Relaxed structures: HfS2

Hydrostatic pressure was applied to HfS2. The atoms and the lattice relaxed at each pressure.

HfS2 (P-3m1), at 2 GPa, relaxed in HSE06+D3 (VASP):
{"group": "P-3m1", "cell": {"a": 3.585, "c": 5.727}, "sites": [["Hf", "1a", 0, 0, 0], ["S", "2d", "1/3", "2/3", 0.2512]]}

HfS2 (P-3m1), at 2 GPa, relaxed in rVV10 (our DFT code):
{"group": "P-3m1", "cell": {"a": 3.637, "c": 5.673}, "sites": [["Hf", "1a", 0, 0, 0], ["S", "2d", "1/3", "2/3", 0.2573]]}

HfS2 (P-3m1), at 2 GPa, relaxed in r2SCAN+D3(BJ) (our DFT code):
{"group": "P-3m1", "cell": {"a": 3.6, "c": 5.672}, "sites": [["Hf", "1a", 0, 0, 0], ["S", "2d", "1/3", "2/3", 0.254]]}

HfS2 (P-3m1), at 2 GPa, relaxed in optB88-vdW (CP2K):
{"group": "P-3m1", "cell": {"a": 3.602, "c": 5.661}, "sites": [["Hf", "1a", 0, 0, 0], ["S", "2d", "1/3", "2/3", 0.2569]]}

HfS2 (P-3m1), at 4 GPa, relaxed in HSE06+D3 (VASP):
{"group": "P-3m1", "cell": {"a": 3.558, "c": 5.578}, "sites": [["Hf", "1a", 0, 0, 0], ["S", "2d", "1/3", "2/3", 0.2587]]}

HfS2 (P-3m1), at 4 GPa, relaxed in rVV10 (our DFT code):
{"group": "P-3m1", "cell": {"a": 3.608, "c": 5.564}, "sites": [["Hf", "1a", 0, 0, 0], ["S", "2d", "1/3", "2/3", 0.263]]}

HfS2 (P-3m1), at 4 GPa, relaxed in r2SCAN+D3(BJ) (our DFT code):
{"group": "P-3m1", "cell": {"a": 3.574, "c": 5.551}, "sites": [["Hf", "1a", 0, 0, 0], ["S", "2d", "1/3", "2/3", 0.2601]]}

HfS2 (P-3m1), at 4 GPa, relaxed in optB88-vdW (CP2K):
{"group": "P-3m1", "cell": {"a": 3.577, "c": 5.554}, "sites": [["Hf", "1a", 0, 0, 0], ["S", "2d", "1/3", "2/3", 0.2624]]}

HfS2 (P-3m1), at 8 GPa, relaxed in HSE06+D3 (VASP):
{"group": "P-3m1", "cell": {"a": 3.51, "c": 5.402}, "sites": [["Hf", "1a", 0, 0, 0], ["S", "2d", "1/3", "2/3", 0.2685]]}

HfS2 (P-3m1), at 8 GPa, relaxed in rVV10 (our DFT code):
{"group": "P-3m1", "cell": {"a": 3.558, "c": 5.424}, "sites": [["Hf", "1a", 0, 0, 0], ["S", "2d", "1/3", "2/3", 0.2711]]}

HfS2 (P-3m1), at 8 GPa, relaxed in r2SCAN+D3(BJ) (our DFT code):
{"group": "P-3m1", "cell": {"a": 3.527, "c": 5.399}, "sites": [["Hf", "1a", 0, 0, 0], ["S", "2d", "1/3", "2/3", 0.2686]]}

HfS2 (P-3m1), at 8 GPa, relaxed in LDA (GPAW):
{"group": "P-3m1", "cell": {"a": 3.449, "c": 5.292}, "sites": [["Hf", "1a", 0, 0, 0], ["S", "2d", "1/3", "2/3", 0.2781]]}

HfS2 (P-3m1), at 8 GPa, relaxed in r2SCAN+rVV10 (VASP):
{"group": "P-3m1", "cell": {"a": 3.525, "c": 5.402}, "sites": [["Hf", "1a", 0, 0, 0], ["S", "2d", "1/3", "2/3", 0.2683]]}

HfS2 (P-3m1), at 8 GPa, relaxed in optB88-vdW (CP2K):
{"group": "P-3m1", "cell": {"a": 3.531, "c": 5.414}, "sites": [["Hf", "1a", 0, 0, 0], ["S", "2d", "1/3", "2/3", 0.2702]]}
